Relaxed structures from a DFT study of Bi on Si's site in Si2ON2 (Cmc21)

They can include metastable forms and reference structures, such as a clean host or a free molecule. Learned potentials proposed many of the starting structures, and made any amorphous part.

A periodic cell (BiN32O16Si31, charge -5), relaxed in DD-RSH-CAM:
80
Lattice="8.8846 -5.5009 0 -8.8846 -5.5009 0 0 -5.5009 -9.712" pbc="T T T"
O -4.47 -12.581 -9.7
Si 1.631 -10.218 -9.684
Si 2.822 -7.411 -9.705
O 0.012 -10.002 -9.539
Bi 0.412 -14.638 -9.207
N 5.99 -9.09 -9.141
N -1.979 -11.786 -9.028
N -2.487 -9.005 -8.981
N 2.553 -8.99 -8.953
N -1.912 -6.276 -8.986
N 2.106 -11.684 -8.933
N -5.723 -8.826 -8.908
N 1.946 -6.325 -8.913
O -1.088 -13.789 -7.69
Si -1.449 -12.156 -7.375
Si 6.192 -8.973 -7.376
Si 1.713 -11.818 -7.274
Si -2.781 -9.171 -7.277
Si -5.83 -9.094 -7.314
Si 2.988 -9.062 -7.274
Si -1.499 -6.325 -7.325
Si 1.632 -6.307 -7.34
O 0.136 -11.874 -7.048
O 4.543 -9.32 -7.048
O 0.049 -6.577 -6.95
O -4.302 -9.402 -6.789
N -1.86 -10.428 -6.619
N -2.372 -7.631 -6.569
N 2.523 -13.115 -6.503
N -2.754 -12.946 -6.493
N -6.763 -10.352 -6.503
N 6.84 -10.398 -6.541
N 2.137 -10.341 -6.486
N 2.498 -7.595 -6.484
Si -1.518 -10.288 -4.97
Si -6.001 -7.474 -4.856
Si -2.819 -7.509 -4.925
Si 5.936 -7.454 -4.859
Si -1.591 -4.73 -4.923
Si 1.596 -4.71 -4.904
Si 1.649 -10.218 -4.844
Si 2.85 -7.457 -4.831
O 0.048 -9.998 -4.689
O -4.397 -7.255 -4.667
O -0.003 -4.456 -4.715
O 4.402 -7.177 -4.459
N -2.41 -9.013 -4.175
N -1.961 -11.746 -4.145
N 2.027 -11.722 -4.099
N 6.408 -8.982 -4.129
N -6.468 -8.945 -4.09
N 2.462 -8.929 -4.076
N -1.959 -6.233 -4.136
N 1.965 -6.183 -4.084
Si -2.883 -9.154 -2.528
Si -1.57 -6.392 -2.472
Si 7.316 -6.397 -2.489
Si -2.873 -3.643 -2.463
O -4.475 -9.338 -2.361
Si 2.81 -9.117 -2.372
Si -7.301 -6.262 -2.393
Si 1.609 -6.346 -2.414
Si 2.82 -3.563 -2.434
O -0.003 -12.143 -2.31
O 4.44 -9.361 -2.256
O 0.013 -6.591 -2.272
N -2.127 -10.468 -1.754
N 1.863 -10.29 -1.765
N -2.476 -7.657 -1.773
N 6.523 -7.7 -1.704
N -6.47 -7.605 -1.671
N 2.534 -7.553 -1.67
N -1.988 -4.909 -1.699
N 1.981 -4.842 -1.656
Si -2.935 -7.516 -0.102
O 4.594 -6.872 -0.09
Si 7.145 -4.712 -0.073
Si -2.813 -1.983 -0.053
Si 3.061 -7.426 -0.004
Si -1.585 -4.787 -0.016

A periodic cell (BiN32O16Si31, atomic moments summing to 0.8 μB), relaxed in DD-RSH-CAM:
80
Lattice="8.8846 -5.5009 0 -8.8846 -5.5009 0 0 -5.5009 -9.712" pbc="T T T"
Si -3.011 -12.86 -9.692
Si -1.552 -10.19 -9.678
Si -2.794 -7.42 -9.695
O 4.522 -12.581 -9.645
O -4.568 -12.476 -9.579
Si 7.024 -10.074 -9.579
O 0.036 -9.975 -9.489
N 2.016 -11.727 -8.97
N 2.53 -8.993 -8.974
O -0.52 -14.922 -8.95
N -2.027 -11.67 -8.919
N 6.88 -11.637 -8.891
N -6.177 -8.891 -8.921
N -2.415 -8.907 -8.911
N 5.989 -8.894 -8.918
N 1.804 -6.351 -8.933
Si 1.595 -11.878 -7.31
Si -1.557 -11.823 -7.273
Si -5.925 -9.103 -7.271
Si 2.827 -9.095 -7.285
Si 1.536 -6.351 -7.273
Si -2.805 -9.062 -7.241
Si 5.905 -9.019 -7.21
Si -1.604 -6.264 -7.232
O 0.014 -12.142 -7.119
O -4.364 -9.369 -6.975
O -0.039 -6.51 -6.97
O 4.366 -9.319 -6.88
N -6.859 -10.36 -6.55
N 1.943 -10.366 -6.561
N 2.503 -13.118 -6.541
N -2.468 -13.04 -6.488
N -1.896 -10.312 -6.493
N 6.83 -10.284 -6.487
N -2.446 -7.559 -6.485
N 2.418 -7.604 -6.532
Si 1.618 -10.22 -4.887
Si -5.995 -7.499 -4.895
Si 2.903 -7.451 -4.903
Si -1.566 -4.657 -4.851
Si 1.598 -4.733 -4.888
Si -1.517 -10.15 -4.827
Si -2.848 -7.416 -4.828
Si 6.059 -7.38 -4.819
O 4.47 -7.14 -4.662
O 0.025 -4.461 -4.691
O 0.061 -9.899 -4.611
O -4.433 -7.209 -4.638
N 1.953 -11.769 -4.201
N 2.57 -8.967 -4.175
N -6.397 -8.989 -4.12
N -2.397 -8.891 -4.051
N 6.533 -8.857 -4.066
N 1.987 -6.228 -4.111
N -2.004 -6.134 -4.061
N -1.954 -11.62 -4.034
Si 3.023 -9.076 -2.536
Si -7.224 -6.392 -2.539
Si 1.575 -6.392 -2.452
Si 2.868 -3.645 -2.456
Si -2.863 -9.036 -2.405
Si -1.581 -6.314 -2.405
Si 7.366 -6.236 -2.373
Si -2.716 -3.509 -2.409
O 4.589 -9.168 -2.257
O 0.079 -11.887 -2.203
O -4.433 -9.35 -2.249
O -0.007 -6.642 -2.244
N 2.337 -10.479 -1.93
N -6.487 -7.684 -1.695
N 2.445 -7.671 -1.676
N 2.003 -4.91 -1.678
N -1.991 -10.271 -1.573
N 6.603 -7.554 -1.609
N -2.504 -7.542 -1.623
N -1.922 -4.812 -1.634
Bi 1.252 -10.039 -0.16
Si 2.963 -7.43 -0.032
Si 1.613 -4.738 -0.012
Si 2.79 -1.966 -0.029

A periodic cell (BiN32O16Si31, charge -4, atomic moments summing to 0.7 μB), relaxed in r2SCAN:
80
Lattice="8.8846 -5.5009 0 -8.8846 -5.5009 0 0 -5.5009 -9.712" pbc="T T T"
Si 3.07 -12.877 -9.698
O 4.61 -12.328 -9.705
Si 1.616 -10.161 -9.675
Si 2.816 -7.339 -9.697
Bi 0.517 -14.646 -9.56
O -4.457 -12.509 -9.618
O -0.003 -9.928 -9.488
N 6.006 -9.129 -9.156
N -1.902 -11.843 -9.048
N -2.545 -9.056 -8.988
N 2.567 -8.931 -8.962
N -1.858 -6.331 -8.984
N 2.075 -11.652 -8.939
N -5.811 -8.819 -8.918
N 1.873 -6.239 -8.949
O -0.98 -13.887 -7.746
Si -1.379 -12.246 -7.392
Si 6.226 -9.03 -7.383
Si 1.742 -11.782 -7.257
Si -2.799 -9.237 -7.275
Si -5.842 -9.07 -7.304
Si 3.017 -9.028 -7.282
Si -1.511 -6.4 -7.303
Si 1.628 -6.29 -7.344
O 0.174 -11.927 -6.955
O 4.564 -9.378 -7.04
O 0.055 -6.634 -6.933
O -4.336 -9.5 -6.793
N -1.839 -10.471 -6.637
N 6.862 -10.449 -6.55
N -2.417 -7.681 -6.572
N 2.608 -13.057 -6.502
N -2.703 -13.004 -6.517
N -6.88 -10.274 -6.547
N 2.117 -10.279 -6.496
N 2.572 -7.528 -6.509
Si -1.515 -10.312 -4.984
Si -2.82 -7.537 -4.912
Si 5.95 -7.479 -4.876
Si -1.608 -4.749 -4.918
Si 1.563 -4.651 -4.906
Si 1.64 -10.161 -4.849
Si -5.987 -7.419 -4.834
Si 2.877 -7.4 -4.837
O 0.037 -9.912 -4.661
O -0.034 -4.377 -4.671
O -4.382 -7.193 -4.588
O 4.429 -7.089 -4.44
N -1.899 -11.8 -4.171
N -2.459 -9.064 -4.183
N 2.014 -11.664 -4.087
N 6.334 -9.028 -4.138
N -6.462 -8.903 -4.094
N 2.488 -8.884 -4.083
N -1.907 -6.278 -4.147
N 1.949 -6.139 -4.103
Si -2.908 -9.19 -2.53
Si -1.56 -6.424 -2.472
Si 7.306 -6.448 -2.501
Si -2.905 -3.691 -2.461
Si 2.8 -9.079 -2.377
Si 1.613 -6.306 -2.421
Si -7.331 -6.231 -2.389
Si 2.806 -3.523 -2.427
O -0.008 -12.208 -2.257
O -4.5 -9.383 -2.301
O 4.4 -9.46 -2.201
O 0.03 -6.666 -2.23
N -2.136 -10.51 -1.77
N 1.732 -10.199 -1.771
N -2.484 -7.69 -1.772
N 6.469 -7.728 -1.711
N -6.423 -7.53 -1.677
N 2.576 -7.503 -1.669
N -1.975 -4.935 -1.705
N 1.922 -4.786 -1.661
Si -2.938 -7.532 -0.096
Si 7.13 -4.786 -0.09
Si -1.585 -4.806 -0.013
Si -2.813 -2.02 -0.041

A periodic cell (BiN32O16Si31, charge -2, atomic moments summing to 0.7 μB), relaxed in r2SCAN:
80
Lattice="8.8846 -5.5009 0 -8.8846 -5.5009 0 0 -5.5009 -9.712" pbc="T T T"
Si -1.538 -10.247 -9.68
Si -2.814 -7.479 -9.679
O -4.569 -12.291 -9.603
O 4.516 -12.577 -9.547
Si 6.975 -10.113 -9.515
O 0.04 -9.92 -9.438
N 5.704 -8.994 -9.105
N 2.657 -14.405 -8.96
N -1.964 -11.772 -8.956
N 2.03 -11.684 -8.997
N 2.583 -8.927 -9.006
N 1.726 -6.268 -8.995
N 6.886 -11.717 -8.881
N -2.462 -8.994 -8.927
O -1.009 -14.858 -8.329
Si 1.524 -6.322 -7.362
Si -1.501 -11.892 -7.298
Si 1.668 -11.835 -7.323
Si -5.962 -9.118 -7.327
Si 6.097 -9.101 -7.349
Si 2.941 -9.039 -7.317
Si -2.835 -9.147 -7.248
Si -1.6 -6.338 -7.213
O 0.087 -12.149 -7.097
O -4.399 -9.482 -6.984
O 4.479 -9.289 -6.891
O -0.034 -6.611 -6.918
N 2.58 -13.087 -6.566
N -6.933 -10.322 -6.57
N 2.004 -10.312 -6.584
N 2.483 -7.542 -6.573
N -2.387 -13.118 -6.515
N -1.883 -10.382 -6.516
N -2.466 -7.651 -6.487
N 6.716 -10.446 -6.398
Si 1.655 -10.18 -4.903
Si -5.986 -7.47 -4.898
Si 2.919 -7.408 -4.931
Si 6.07 -7.436 -4.86
Si 1.568 -4.703 -4.91
Si -1.505 -10.202 -4.844
Si -2.837 -7.468 -4.826
Si -1.608 -4.718 -4.832
O 4.496 -7.061 -4.668
O -0.014 -4.404 -4.657
O 0.071 -9.852 -4.636
O -4.415 -7.176 -4.581
N 1.959 -11.733 -4.205
N 2.612 -8.928 -4.194
N -1.915 -11.685 -4.056
N -6.4 -8.965 -4.138
N -2.424 -8.967 -4.064
N 6.453 -8.921 -4.063
N 1.97 -6.199 -4.133
N -1.939 -6.222 -4.048
Si 2.972 -9.081 -2.514
Si 1.614 -6.35 -2.457
Si -7.249 -6.317 -2.509
Si 2.859 -3.588 -2.46
Si -2.869 -9.097 -2.404
Si -1.547 -6.371 -2.394
Si 7.356 -6.302 -2.372
Si -2.773 -3.578 -2.401
O -4.448 -9.436 -2.26
O 0.049 -12.084 -2.225
O 4.54 -9.361 -2.197
O 0.036 -6.7 -2.199
N 2.057 -10.326 -1.919
N -6.407 -7.594 -1.728
N -2.524 -7.578 -1.659
N 2.59 -7.564 -1.734
N 1.943 -4.832 -1.701
N -1.964 -10.314 -1.565
N 6.508 -7.594 -1.623
N -1.887 -4.85 -1.647
Bi 0.813 -9.602 -0.259
Si -3.077 -7.405 -0.018
Si 2.95 -7.441 -0.034
Si 1.639 -4.67 -0.009
Si 2.761 -1.825 -0.027
